Relaxed structures: Ge2PBr

Biaxial strain was applied to a sheet of Ge2PBr in its plane. Positive strain is tensile. Only the atoms relaxed in the strained cells.

A sheet of Ge2PBr, -2.4% biaxial strain in its plane, relaxed in PBE (GPAW):
8
Lattice="4.5042 0 0 0 3.69 0 0 0 21.5279" pbc="T T F"
Br 4.376 0 6.377
Ge 2.995 1.845 7.737
Ge 1.59 0 9.532
P 0.047 1.845 9.683
P 2.299 0 11.845
Ge 3.842 1.845 11.996
Ge 0.743 0 13.791
Br 2.124 1.845 15.151

A sheet of Ge2PBr, -1.2% biaxial strain in its plane, relaxed in PBE (GPAW):
8
Lattice="4.5595 0 0 0 3.7354 0 0 0 21.5279" pbc="T T F"
Br 4.41 0 6.41
Ge 3.046 1.868 7.763
Ge 1.6 0 9.531
P 0.063 1.868 9.693
P 2.343 0 11.835
Ge 3.88 1.868 11.997
Ge 0.766 0 13.765
Br 2.13 1.868 15.118

A sheet of Ge2PBr, +1.2% biaxial strain in its plane, relaxed in PBE (GPAW):
8
Lattice="4.6703 0 0 0 3.8262 0 0 0 21.5279" pbc="T T F"
Br 4.465 0 6.465
Ge 3.153 1.913 7.815
Ge 1.624 0 9.532
P 0.098 1.913 9.711
P 2.434 0 11.817
Ge 3.959 1.913 11.996
Ge 0.817 0 13.713
Br 2.13 1.913 15.063

A sheet of Ge2PBr, +2.4% biaxial strain in its plane, relaxed in PBE (GPAW):
8
Lattice="4.7257 0 0 0 3.8715 0 0 0 21.5279" pbc="T T F"
Br 4.49 0 6.49
Ge 3.207 1.936 7.843
Ge 1.637 0 9.534
P 0.117 1.936 9.72
P 2.48 0 11.808
Ge 4 1.936 11.994
Ge 0.844 0 13.685
Br 2.127 1.936 15.038
